Relaxed structures: TiRh3

The amount of Bi in TiRh3 was varied, by putting it in place of one Ti atom in cells of 36 and 16 atoms. In each cell the atoms and the lattice relaxed.

Bi substituting for Ti in TiRh3 (Pm-3m), 11.1% Bi, relaxed in r2SCAN (our DFT code):
{"group": "R-3", "cell": {"a": 9.409, "c": 19.965}, "sites": [["Bi", "3a", 0, 0, 0], ["Rh", "9e", 0, 0.5, 0], ["Rh", "18f", 0, 0.1714, 0.1141], ["Rh", "18f", 0.0006, 0.8339, 0.2224], ["Rh", "18f", 0.0008, 0.1663, 0.4447], ["Rh", "18f", 0.0089, 0.5048, 0.3332], ["Ti", "6c", 0, 0, 0.3332], ["Ti", "18f", 0.0004, 0.3357, 0.8882]]}

Bi substituting for Ti in TiRh3 (Pm-3m), 11.1% Bi, relaxed in PBEsol (our DFT code):
{"group": "R-3", "cell": {"a": 9.357, "c": 19.853}, "sites": [["Bi", "3a", 0, 0, 0], ["Rh", "9e", 0, 0.5, 0], ["Rh", "18f", 0, 0.8286, 0.8859], ["Rh", "18f", 0.0006, 0.8339, 0.2224], ["Rh", "18f", 0.0008, 0.1663, 0.4447], ["Rh", "18f", 0.0087, 0.5047, 0.3332], ["Ti", "6c", 0, 0, 0.3333], ["Ti", "18f", 0.0002, 0.3352, 0.8884]]}

Bi substituting for Ti in TiRh3 (Pm-3m), 11.1% Bi, relaxed in optPBE-vdW (VASP):
{"group": "R-3", "cell": {"a": 9.502, "c": 20.162}, "sites": [["Bi", "3a", 0, 0, 0], ["Rh", "9e", 0, 0.5, 0], ["Rh", "18f", 0, 0.8281, 0.8856], ["Rh", "18f", 0.0008, 0.834, 0.2224], ["Rh", "18f", 0.0009, 0.1663, 0.4448], ["Rh", "18f", 0.0097, 0.5053, 0.3332], ["Ti", "6c", 0, 0, 0.3333], ["Ti", "18f", 0.0003, 0.3354, 0.8883]]}

Bi substituting for Ti in TiRh3 (Pm-3m), 11.1% Bi, relaxed in HSE06 (our DFT code):
{"group": "R-3", "cell": {"a": 9.362, "c": 19.867}, "sites": [["Bi", "3a", 0, 0, 0], ["Rh", "9e", 0, 0.5, 0], ["Rh", "18f", 0.0002, 0.1713, 0.114], ["Rh", "18f", 0.0005, 0.8338, 0.2223], ["Rh", "18f", 0.0005, 0.1662, 0.4448], ["Rh", "18f", 0.0084, 0.5045, 0.3332], ["Ti", "6c", 0, 0, 0.3331], ["Ti", "18f", 0.0005, 0.3363, 0.8882]]}

Bi substituting for Ti in TiRh3 (Pm-3m), 25% Bi, relaxed in r2SCAN (our DFT code):
{"group": "Im-3m", "cell": {"a": 7.733}, "sites": [["Bi", "2a", 0, 0, 0], ["Rh", "24h", 0, 0.2555, 0.2555], ["Ti", "6b", 0, 0, 0.5]]}

Bi substituting for Ti in TiRh3 (Pm-3m), 25% Bi, relaxed in PBEsol (our DFT code):
{"group": "Im-3m", "cell": {"a": 7.69}, "sites": [["Bi", "2a", 0, 0, 0], ["Rh", "24h", 0, 0.2554, 0.2554], ["Ti", "6b", 0, 0, 0.5]]}

Bi substituting for Ti in TiRh3 (Pm-3m), 25% Bi, relaxed in LDA (GPAW):
{"group": "Im-3m", "cell": {"a": 7.645}, "sites": [["Bi", "2a", 0, 0, 0], ["Rh", "24h", 0, 0.2555, 0.2555], ["Ti", "6b", 0, 0, 0.5]]}

Bi substituting for Ti in TiRh3 (Pm-3m), 25% Bi, relaxed in optPBE-vdW (VASP):
{"group": "Im-3m", "cell": {"a": 7.814}, "sites": [["Bi", "2a", 0, 0, 0], ["Rh", "24h", 0, 0.256, 0.256], ["Ti", "6b", 0, 0, 0.5]]}

Bi substituting for Ti in TiRh3 (Pm-3m), 25% Bi, relaxed in HISS (our DFT code):
{"group": "Im-3m", "cell": {"a": 7.668}, "sites": [["Bi", "2a", 0, 0, 0], ["Rh", "24h", 0, 0.255, 0.255], ["Ti", "6b", 0, 0, 0.5]]}

Bi substituting for Ti in TiRh3 (Pm-3m), 25% Bi, relaxed in HSE06 (our DFT code):
{"group": "Im-3m", "cell": {"a": 7.692}, "sites": [["Bi", "2a", 0, 0, 0], ["Rh", "24h", 0, 0.2552, 0.2552], ["Ti", "6b", 0, 0, 0.5]]}
